Orthorhombic Cd7HgSeTe7 from first principles

Cd7HgSeTe7 was built from Zn8SeTe7 (Pmm2; itself made from ZnTe by substitution) by replacing 87.5% of the Zn by Cd in an ordered pattern, then replacing Zn by Hg.

How was it computed?
We optimised the atoms and lattice with plane-wave HSE06 in VASP, keeping the symmetry. For comparison we relaxed it with r2SCAN (VASP) and the machine-learned potential SevenNet-0.

Computing times, on virtual CPUs of a shared Intel Xeon server
Method | k-points | One run
HSE06 (VASP) | 3×2×1 | 4.1 min on 12 CPUs
r2SCAN (VASP) | 6×3×2 | 3.9 min on 16 CPUs
mBJ (VASP) | 6×3×2 | 7.5 min on 2 CPUs
LMBJ (VASP) | 6×3×2 | 9.1 min on 2 CPUs
M06 (VASP) | 3×2×1 | 19 min on 12 CPUs
SevenNet-0 | n/a | under 1 s on 1 CPU
One run is the wall time to compute the 16-atom cell from scratch, at fixed geometry with those k-points, plus any analysis of its bands, orbitals and charges, which differs between methods. Semilocal runs correct the energies, forces and stresses of HSE06 (VASP) for a coarse k-mesh, and a single run's time leaves them out.

Spin-orbit coupling is left out of the properties listed below, though the crystal holds Hg and Te. The HSE06 k-mesh is coarse, which can put its gap about 0.1 eV off.

What does the calculation predict?
Band gap (eV): HSE06 gives 1.10, r2SCAN gives 0.68
Formation energy (eV/atom): HSE06 gives −0.556, r2SCAN gives −0.526, SevenNet-0 gives −0.455
Volume per atom (Å³): HSE06 gives 34.61, r2SCAN gives 34.56, SevenNet-0 gives 35.72
Bulk modulus (GPa): SevenNet-0 gives 35

In HSE06 the gap is direct; the valence edge is mainly Te p; the conduction edge is mainly Cd s, Te s and Hg s. PBEsol in the program VASP disagrees on the band gap, giving 0.25 eV. Local-orbital BLYP in the program SIESTA disagrees on the band gap, giving 0.32 eV.

What is known of its stability?
At 0 K, SevenNet-0 finds no imaginary vibration in a supercell of 32 atoms.

Where are the atoms?
The crystal is orthorhombic (Pmm2). Its primitive cell in POSCAR format:
Cd7HgSeTe7
1.0
4.6133 0 0
0 0 -9.2256
0 13.0117 0
Cd Hg Se Te
7 1 1 7
Direct
0 0.7376 0.7565
0.5 0.5 0.5005
0 0.7494 0.2478
0 0.2506 0.2478
0.5 0 0.9974
0 0.2624 0.7565
0.5 0 0.5043
0.5 0.5 0.991
0 0.5 0.8758
0.5 0.7468 0.6294
0 0.5 0.3743
0.5 0.7476 0.1207
0.5 0.2524 0.1207
0 0 0.8726
0.5 0.2532 0.6294
0 0 0.3755